Hf4CN3 (Amm2)

This crystal was modelled from Nb4CN3 (Amm2; itself made from NbN by substitution) by replacing Nb by Hf.

r2SCAN: meta-GGA DFT, gave the structure
PBEsol: plane-wave DFT, relaxed for itself

Computing times, on virtual CPUs of a shared AMD EPYC server
Method | k-points | One run
r2SCAN | 14×8×8 | 2.8 min on 1 CPU
PBEsol | 14×8×8 | 1.9 min on 1 CPU
HSE06 | 11×7×7 | 70 s on 8 CPUs
One run is the wall time to compute the 8-atom cell from scratch, at fixed geometry with those k-points, plus any analysis of its bands, orbitals and charges, which differs between methods.

The formation energy's elemental references include diamond-cubic C. The resistivity is only the part that phonons cause in a perfect, ordered crystal, by the Boltzmann equation with harmonic phonons and no thermal expansion. In tests, half of 74 compounds measured 1.1 to 2 times r2SCAN's value, or 1.2 to 2.1 times PBEsol's, in part from their defects. A quarter measured more, carbides often several times as much, and a few about a third less than was computed. Spin-orbit coupling is left out, and can matter with Hf: in tests with Ta, W, Re, Ir and Pt, leaving it out put the resistivity 4 to 36% low. With a mean free path under about 3 nm a real metal's resistivity begins to saturate. That is left out, and may be why PBEsol puts titanium's and vanadium's about 25% high. The mean over directions is the inverse of the mean conductivity, and is near a polycrystal's value.

The crystal is orthorhombic, Amm2 (No. 38), with a = 3.128 Å, b = 5.768 Å, c = 10.815 Å. Its sites are C 2a (0, 0, 0.5855); N 2b (1/2, 0, 0.8362), 2b (1/2, 0, 0.3324), 2a (0, 0, 0.0790); Hf 4d (0, 0.250, 0.4174), 4e (1/2, 0.252, 0.1660).

Method | Formation energy (eV/atom) | Volume per atom (Å³) | Resistivity from phonons at 300 K (mean over directions), in μΩ cm | Bulk modulus (GPa)
r2SCAN | −1.205 | 12.19 | n/a | n/a
PBEsol | −1.175 | 11.99 | 63.5 | 242

It has no band gap in r2SCAN, and the states at the Fermi level are mainly Hf d. It has none in HSE06 either.

At 0 K, PBEsol finds no imaginary vibration in a supercell of 128 atoms.